Relaxed structures: MgSiO3

Hydrostatic pressure was applied to MgSiO3. The atoms and the lattice relaxed at each pressure.

MgSiO3 (Cm), at 2.5 GPa, relaxed in r2SCAN (VASP):
{"group": "Cm", "cell": {"a": 11.989, "b": 2.796, "c": 5.951, "beta": 105.26}, "sites": [["Mg", "2a", 0.1461, 0.5, 0.2972], ["Mg", "2a", 0.3918, 0.5, 0.1999], ["O", "2a", 0.0181, 0.5, 0.7504], ["O", "2a", 0.1757, 0, 0.0671], ["O", "2a", 0.1778, 0, 0.613], ["O", "2a", 0.3217, 0.5, 0.4703], ["O", "2a", 0.3502, 0.5, 0.8588], ["O", "2a", 0.4915, 0, 0.267], ["Si", "2a", 0.0985, 0, 0.8014], ["Si", "2a", 0.3286, 0, 0.6747]]}

MgSiO3 (Cm), at 2.5 GPa, relaxed in PBEsol (VASP):
{"group": "Cm", "cell": {"a": 11.889, "b": 2.809, "c": 6.004, "beta": 105.94}, "sites": [["Mg", "2a", 0.1455, 0.5, 0.2979], ["Mg", "2a", 0.3882, 0.5, 0.1976], ["O", "2a", 0.0158, 0.5, 0.7484], ["O", "2a", 0.1775, 0, 0.0674], ["O", "2a", 0.1778, 0, 0.6127], ["O", "2a", 0.3223, 0.5, 0.4715], ["O", "2a", 0.3522, 0.5, 0.8593], ["O", "2a", 0.4895, 0, 0.269], ["Si", "2a", 0.099, 0, 0.8002], ["Si", "2a", 0.3322, 0, 0.6761]]}

MgSiO3 (Cm), at 5 GPa, relaxed in r2SCAN (VASP):
{"group": "Cm", "cell": {"a": 11.796, "b": 2.79, "c": 5.952, "beta": 105.85}, "sites": [["Mg", "2a", 0.1461, 0.5, 0.2993], ["Mg", "2a", 0.3878, 0.5, 0.1973], ["O", "2a", 0.016, 0.5, 0.7492], ["O", "2a", 0.1775, 0, 0.6121], ["O", "2a", 0.1776, 0, 0.0676], ["O", "2a", 0.323, 0.5, 0.4717], ["O", "2a", 0.3515, 0.5, 0.8594], ["O", "2a", 0.4895, 0, 0.2669], ["Si", "2a", 0.0988, 0, 0.8004], ["Si", "2a", 0.3322, 0, 0.6761]]}

MgSiO3 (Cm), at 5 GPa, relaxed in PBEsol (VASP):
{"group": "Cm", "cell": {"a": 11.764, "b": 2.799, "c": 5.99, "beta": 106.3}, "sites": [["Mg", "2a", 0.1453, 0.5, 0.2995], ["Mg", "2a", 0.3853, 0.5, 0.1957], ["O", "2a", 0.015, 0.5, 0.7484], ["O", "2a", 0.1774, 0, 0.6111], ["O", "2a", 0.1795, 0, 0.0683], ["O", "2a", 0.323, 0.5, 0.472], ["O", "2a", 0.3528, 0.5, 0.8596], ["O", "2a", 0.4881, 0, 0.269], ["Si", "2a", 0.0995, 0, 0.7999], ["Si", "2a", 0.3341, 0, 0.6765]]}

MgSiO3 (Cm), at 10 GPa, relaxed in r2SCAN (VASP):
{"group": "Cm", "cell": {"a": 11.591, "b": 2.774, "c": 5.929, "beta": 106.42}, "sites": [["Mg", "2a", 0.1458, 0.5, 0.302], ["Mg", "2a", 0.383, 0.5, 0.1941], ["O", "2a", 0.0149, 0.5, 0.7495], ["O", "2a", 0.1768, 0, 0.6094], ["O", "2a", 0.1809, 0, 0.0693], ["O", "2a", 0.3243, 0.5, 0.4727], ["O", "2a", 0.3521, 0.5, 0.8597], ["O", "2a", 0.4872, 0, 0.2663], ["Si", "2a", 0.0997, 0, 0.8003], ["Si", "2a", 0.3352, 0, 0.6767]]}

MgSiO3 (Cm), at 10 GPa, relaxed in PBEsol (VASP):
{"group": "Cm", "cell": {"a": 11.588, "b": 2.78, "c": 5.957, "beta": 106.78}, "sites": [["Mg", "2a", 0.1188, 0, 0.8069], ["Mg", "2a", 0.355, 0, 0.6985], ["O", "2a", 0.0138, 0.5, 0.7311], ["O", "2a", 0.1469, 0, 0.14], ["O", "2a", 0.1759, 0, 0.5273], ["O", "2a", 0.3173, 0.5, 0.93], ["O", "2a", 0.3233, 0.5, 0.392], ["O", "2a", 0.4857, 0, 0.2508], ["Si", "2a", 0.1638, 0.5, 0.3232], ["Si", "2a", 0.3995, 0.5, 0.2002]]}
